Relaxed structures: Lu2SiO5

In Lu2SiO5, one Lu atom in 8 (site 2 of 2) was replaced by Y, Ce or Hf. All runs used one cell of 32 atoms, in which the atoms and the lattice relaxed.

Lu2SiO5 (P21/c), relaxed in PBEsol:
{"group": "P2_1/c", "cell": {"a": 9.035, "b": 6.61, "c": 6.603, "beta": 100.98}, "sites": [["Lu", "4e", 0.0342, 0.1179, 0.2287], ["Lu", "4e", 0.3539, 0.1421, 0.0015], ["O", "4e", 0.1075, 0.1216, 0.9236], ["O", "4e", 0.1138, 0.6462, 0.9725], ["O", "4e", 0.2885, 0.0604, 0.2972], ["O", "4e", 0.3549, 0.0646, 0.6792], ["O", "4e", 0.3999, 0.7011, 0.5004], ["Si", "4e", 0.2974, 0.5979, 0.9959]]}

Y substituting for Lu (site 2 of 2) in Lu2SiO5 (P21/c), 1 in 8, relaxed in PBEsol:
32
Lattice="1.5126 -0.0041 -6.4349 -0.0044 -6.6393 -0.005 -9.0404 -0.0063 -0.1572" pbc="T T T"
O -3.935 -5.306 -6.491
Si -4.853 -3.978 -6.514
Lu -4.337 -0.949 -6.454
O 0.437 -2.36 -6.319
O 0.408 -5.842 -5.987
O -4.555 -2.908 -5.326
O -1.392 -3.738 -5.239
Lu -7.58 -0.8 -5.108
Lu 0.799 -4.114 -4.709
O -5.385 -0.424 -4.584
O -2.173 -6.216 -4.498
O -7.213 -2.525 -3.838
O -7.219 -5.674 -3.529
Lu -2.432 -4.27 -3.362
Si -5.602 -6.006 -3.32
O -4.659 -4.701 -3.294
O -2.797 -1.978 -3.322
Si -1.906 -0.636 -3.286
Y -5.058 -2.396 -3.216
O -0.283 -0.94 -3.076
O -0.335 -4.128 -2.758
O -5.356 -0.413 -2.092
O -2.146 -6.226 -2.016
Lu -8.341 -2.533 -1.896
Lu 0.04 -5.846 -1.471
O -6.176 -2.924 -1.358
O -2.985 -3.735 -1.287
O -7.958 -0.813 -0.607
O -7.992 -4.293 -0.261
Lu -3.215 -5.7 -0.149
Si -2.699 -2.677 -0.078
O -3.617 -1.347 -0.109

Y substituting for Lu (site 2 of 2) in Lu2SiO5 (P21/c), 1 in 8, relaxed in r2SCAN:
32
Lattice="1.5693 -0.0056 -6.4276 -0.0067 -6.6763 -0.0071 -9.0366 -0.0097 -0.0764" pbc="T T T"
O -3.893 -5.317 -6.414
Si -4.8 -3.993 -6.407
O 0.489 -2.386 -6.341
Lu -4.264 -0.95 -6.324
O 0.451 -5.879 -5.991
O -1.336 -3.766 -5.264
O -4.48 -2.948 -5.211
Lu -7.548 -0.82 -5.02
Lu 0.855 -4.149 -4.707
O -2.15 -6.265 -4.521
O -5.352 -0.438 -4.471
O -7.172 -2.548 -3.748
O -7.187 -5.721 -3.423
Lu -2.419 -4.285 -3.406
O -2.748 -1.964 -3.313
Si -1.87 -0.625 -3.299
Si -5.578 -6.058 -3.222
O -4.645 -4.759 -3.224
Y -5.007 -2.425 -3.082
O -0.256 -0.932 -3.095
O -0.322 -4.148 -2.762
O -2.121 -6.255 -2.043
O -5.317 -0.401 -1.982
Lu -8.341 -2.54 -1.813
Lu 0.067 -5.869 -1.472
O -3.002 -3.734 -1.316
O -6.177 -2.938 -1.246
O -7.944 -0.818 -0.519
Lu -3.232 -5.741 -0.194
O -7.987 -4.31 -0.151
Si -2.696 -2.704 -0.097
O -3.602 -1.378 -0.101

Y substituting for Lu (site 2 of 2) in Lu2SiO5 (P21/c), 1 in 8, relaxed in HSE06:
32
Lattice="1.5146 -0.0034 -6.4919 -0.0034 -6.6493 -0.0041 -9.1069 -0.0048 -0.1714" pbc="T T T"
O -3.966 -5.294 -6.57
Si -4.89 -3.977 -6.614
Si -1.21 -2.689 -6.542
Lu -4.381 -0.944 -6.549
O 0.401 -2.358 -6.329
O 0.413 -5.839 -6.039
O -4.641 -2.917 -5.417
O -1.427 -3.737 -5.275
Lu -7.634 -0.794 -5.174
Lu 0.79 -4.115 -4.741
O -5.413 -0.416 -4.645
O -2.162 -6.232 -4.504
O -7.277 -2.516 -3.884
O -7.243 -5.676 -3.613
Si -5.639 -6.017 -3.385
Lu -2.451 -4.271 -3.365
O -4.695 -4.719 -3.337
Y -5.11 -2.4 -3.288
O -2.836 -1.962 -3.342
Si -1.935 -0.634 -3.289
O -0.324 -0.95 -3.065
O -0.332 -4.143 -2.783
O -5.432 -0.409 -2.158
O -2.179 -6.241 -2.025
Lu -8.394 -2.539 -1.934
Lu 0.031 -5.859 -1.476
O -6.2 -2.931 -1.393
O -2.961 -3.737 -1.262
O -8.024 -0.822 -0.625
O -8.017 -4.301 -0.325
Lu -3.231 -5.713 -0.122
O -3.648 -1.367 -0.101

Ce substituting for Lu (site 2 of 2) in Lu2SiO5 (P21/c), 1 in 8, spin-polarized, relaxed in PBEsol:
32
Lattice="1.727 0.0171 -6.386 0.0468 -6.7637 0.0299 -9.0032 0.063 0.1533" pbc="T T T"
O 0.675 -2.408 -6.295
O -6.254 -4.27 -6.171
O -3.689 -5.182 -6.074
Si -4.643 -3.89 -6.048
Lu -4.073 -0.81 -5.971
O 0.594 -5.981 -5.935
O -1.135 -3.871 -5.231
O -4.241 -2.805 -4.901
Lu -7.404 -0.762 -4.752
O -2.107 -6.515 -4.58
Lu 1.028 -4.224 -4.637
O -5.24 -0.398 -4.154
O -7.077 -2.485 -3.464
Lu -2.312 -4.355 -3.445
Si -1.715 -0.637 -3.31
O -2.408 -2.069 -3.152
O -7.04 -5.711 -3.14
O -4.511 -4.738 -3.143
O -0.083 -0.816 -3.105
Si -5.436 -6.023 -2.948
O -0.213 -4.211 -2.721
Ce -4.778 -2.369 -2.657
O -2.008 -6.303 -2.079
Lu -8.317 -2.434 -1.595
O -5.126 -0.11 -1.632
Lu 0.138 -5.895 -1.384
O -2.917 -3.873 -1.323
O -6.25 -2.85 -0.946
Lu -3.229 -5.855 -0.26
O -7.893 -0.708 -0.268
O -3.634 -1.548 -0.21
Si -2.646 -2.819 -0.101

Ce substituting for Lu (site 2 of 2) in Lu2SiO5 (P21/c), 1 in 8, spin-polarized, relaxed in r2SCAN:
32
Lattice="1.7394 0.0161 -6.4027 0.0522 -6.789 0.0302 -9.0256 0.0702 0.1651" pbc="T T T"
O 0.683 -2.414 -6.324
O -6.25 -4.293 -6.157
O -3.683 -5.172 -6.068
Si -4.649 -3.895 -6.054
O 0.605 -6.006 -5.952
Lu -4.071 -0.803 -5.964
O -1.118 -3.874 -5.247
O -4.261 -2.813 -4.911
Lu -7.419 -0.758 -4.757
O -2.094 -6.547 -4.592
Lu 1.051 -4.246 -4.649
O -5.246 -0.38 -4.145
Lu -2.31 -4.368 -3.466
O -7.102 -2.482 -3.468
Si -1.717 -0.636 -3.322
O -2.405 -2.063 -3.177
O -7.033 -5.723 -3.126
O -4.51 -4.766 -3.128
O -0.094 -0.814 -3.117
Si -5.438 -6.042 -2.939
O -0.21 -4.232 -2.727
Ce -4.787 -2.38 -2.644
O -2.011 -6.337 -2.095
Lu -8.349 -2.432 -1.589
O -5.142 -0.091 -1.62
Lu 0.15 -5.918 -1.39
O -2.897 -3.882 -1.32
O -6.28 -2.874 -0.938
Lu -3.234 -5.876 -0.27
O -7.906 -0.704 -0.259
O -3.635 -1.574 -0.208
Si -2.643 -2.833 -0.1

Hf substituting for Lu (site 2 of 2) in Lu2SiO5 (P21/c), 1 in 8, spin-polarized, relaxed in PBEsol:
32
Lattice="1.3517 0.0056 -6.433 -0.0805 -6.6251 -0.0108 -8.9696 -0.1107 -0.3663" pbc="T T T"
Lu -1.869 -5.678 -6.497
Si -1.352 -2.666 -6.456
O -2.24 -1.318 -6.514
O 0.274 -2.362 -6.265
O 0.254 -5.816 -5.96
O -4.727 -2.97 -5.56
Lu -7.63 -0.934 -5.322
O -1.577 -3.703 -5.177
O -5.413 -0.532 -4.823
Lu 0.594 -4.115 -4.663
O -2.344 -6.157 -4.447
O -7.2 -2.696 -4.062
O -7.355 -5.839 -3.726
Si -5.722 -6.109 -3.553
O -4.88 -4.738 -3.479
Hf -5.108 -2.478 -3.527
Lu -2.649 -4.216 -3.296
O -2.993 -1.92 -3.347
Si -2.027 -0.622 -3.26
O -0.407 -0.999 -3.096
O -0.461 -4.083 -2.736
O -5.337 -0.586 -2.382
Lu -8.318 -2.637 -2.122
O -2.262 -6.233 -1.962
O -6.028 -2.976 -1.622
Lu -0.067 -5.83 -1.511
O -2.996 -3.741 -1.21
O -7.905 -0.921 -0.849
O -7.916 -4.36 -0.598
Si -6.309 -4.041 -0.358
O -5.427 -5.39 -0.283
Lu -5.78 -1.016 -0.3

Hf substituting for Lu (site 2 of 2) in Lu2SiO5 (P21/c), 1 in 8, spin-polarized, relaxed in r2SCAN:
32
Lattice="1.3728 0.0056 -6.4382 -0.0826 -6.6498 -0.011 -8.988 -0.1139 -0.3411" pbc="T T T"
Lu -1.859 -5.705 -6.52
Si -1.339 -2.682 -6.474
O -2.222 -1.338 -6.523
O 0.28 -2.37 -6.289
O 0.269 -5.831 -5.97
O -4.714 -2.993 -5.529
Lu -7.649 -0.939 -5.3
O -1.562 -3.709 -5.199
O -5.425 -0.538 -4.788
Lu 0.621 -4.129 -4.672
O -2.327 -6.184 -4.458
O -7.205 -2.7 -4.036
O -7.357 -5.865 -3.688
Si -5.732 -6.15 -3.523
O -4.885 -4.794 -3.458
Hf -5.103 -2.501 -3.484
Lu -2.649 -4.224 -3.319
O -2.979 -1.902 -3.348
Si -2.016 -0.614 -3.27
O -0.404 -0.998 -3.113
O -0.455 -4.099 -2.742
O -5.356 -0.591 -2.348
Lu -8.341 -2.647 -2.094
O -2.255 -6.258 -1.979
O -6.039 -3.001 -1.581
Lu -0.051 -5.848 -1.516
O -3.004 -3.747 -1.222
O -7.921 -0.929 -0.821
O -7.923 -4.373 -0.552
O -5.446 -5.399 -0.255
Si -6.322 -4.053 -0.319
Lu -5.792 -1.019 -0.256

Hf substituting for Lu (site 2 of 2) in Lu2SiO5 (P21/c), 1 in 8, spin-polarized, relaxed in HSE06:
32
Lattice="1.3742 0.0083 -6.4777 -0.0796 -6.6475 -0.0076 -9.0251 -0.109 -0.3491" pbc="T T T"
O -2.241 -1.341 -6.552
Lu -1.863 -5.701 -6.533
Si -1.352 -2.679 -6.486
O 0.262 -2.364 -6.278
O 0.276 -5.819 -6.006
O -4.763 -2.986 -5.592
Lu -7.671 -0.928 -5.347
O -1.585 -3.711 -5.217
O -5.437 -0.532 -4.836
Lu 0.608 -4.123 -4.686
O -2.308 -6.182 -4.458
O -7.248 -2.684 -4.061
O -7.373 -5.855 -3.75
Si -5.752 -6.142 -3.571
O -4.898 -4.79 -3.497
Hf -5.132 -2.491 -3.539
O -2.997 -1.899 -3.358
Lu -2.658 -4.22 -3.31
Si -2.031 -0.613 -3.266
O -0.424 -0.995 -3.086
O -0.454 -4.104 -2.758
O -5.408 -0.585 -2.394
Lu -8.365 -2.644 -2.121
O -2.281 -6.25 -1.978
O -6.046 -2.99 -1.606
Lu -0.058 -5.85 -1.516
O -2.983 -3.745 -1.202
O -7.96 -0.931 -0.83
O -7.931 -4.372 -0.609
Si -6.338 -4.045 -0.351
O -5.456 -5.386 -0.269
Lu -5.819 -1.014 -0.289
